Co2Cu2As (P2)

The starting structure is that of Pd2Cu2P (Ccc2), with Pd replaced by Co, and P replaced by As.

VASP relaxed the atoms and the lattice in PBE, with PBE PAW potentials (Co, Cu, As), a 520 eV cutoff, Gaussian smearing of 0.1 eV and 5×5×3 k-points along the computed cell's own vectors. The spins are collinear and spin–orbit coupling is left out, so no moment has an orbital part. An atom's moment is the part within a sphere round it, so the atoms' moments needn't add up to the cell's. In a test, such moments on V to Ni lay typically 0.2 to 0.4 μB from measured ordered moments. In a test, a search of spin orders like the one below ended with antiparallel spins for three in four known antiferromagnets, and with parallel ones for seven in eight ferromagnets.

Computing times, on virtual CPUs of a shared server
Method | k-points | Work | Runs | Total CPU time
PBE (VASP) | 5×5×3 | 1 cell of 20 atoms, relaxed | 10 | 3.6 h
A total includes any relaxation, mostly from another method's geometry, and further runs for band edges, spin states, other properties or references, whose cells and meshes can differ.

A machine-learned potential finds that the relaxed structure, once disturbed, distorts and gains about 75 meV per atom or more. The relaxed crystal lies within 0.1 Å of the higher symmetry Ccc2. In a test of crystals so near a higher symmetry, about one in twenty had stopped over 1 meV per atom short of its minimum. The PBE formation energy is against the pure elements, each relaxed by the same method, and has no fitted corrections. In a test on known compounds, such values lay typically 0.05 eV per atom from measured enthalpies, and over 0.18 in one case of ten.

The crystal is monoclinic (P2). Its 20-atom cell in POSCAR format:
Co2Cu2As
1.0
-3.5951 3.4287 0
0 0 -5.1731
-7.2493 -6.9194 0
Co Cu As
8 8 4
Direct
0.3145 0.3451 0.6871
0.6855 0.3451 0.8129
0.6239 0.8463 0.843
0.3761 0.8463 0.657
0.3145 0.3451 0.1871
0.6855 0.3451 0.3129
0.6239 0.8463 0.343
0.3761 0.8463 0.157
0.098 0.632 0.8743
0.902 0.632 0.6257
0.7502 0.1341 0.549
0.2498 0.1341 0.951
0.098 0.632 0.3743
0.902 0.632 0.1257
0.7502 0.1341 0.049
0.2498 0.1341 0.451
0 0.0408 0.75
0.5 0.5444 0
0 0.0408 0.25
0.5 0.5444 0.5

Spin moments in μB, in the same order of atoms:
PBE: 1.05 1.05 1.03 1.03 −1.05 −1.05 −1.03 −1.03 0.00 0.00 0.00 0.00 0.00 0.00 0.00 0.00 −0.02 0.00 0.02 0.00

Property | Method and value
Net spin moment of the 20-atom cell | PBE gives 0.00 μB
Formation energy | PBE gives 0.174 eV/atom
Volume | PBE gives 12.86 Å³ per atom

In PBE the state given has antiparallel spins that cancel, and no gap or one of under 0.1 eV. Its spins started with sizes of 2.5 μB on Co. The cell was doubled to hold this order. The crystal was first relaxed from a start with parallel spins, and two other patterns of signs were then tried at that geometry. The lower lay 10 meV per atom of Co below the first state, so it was relaxed in its turn and is the one given. The first had parallel spins, with a net moment of 8.18 μB for this cell. An order that wasn't tried may lie lower. The relaxation kept the symmetry of the atoms and their starting spins. Any distortions of under 0.02 Å were then averaged out. The crystal started in the space group Ccc2 and ended in P2. That change may belong to this one state at 0 K, and need not be seen in a sample.

As the formation energy is positive, the crystal is unstable against its elements in this method.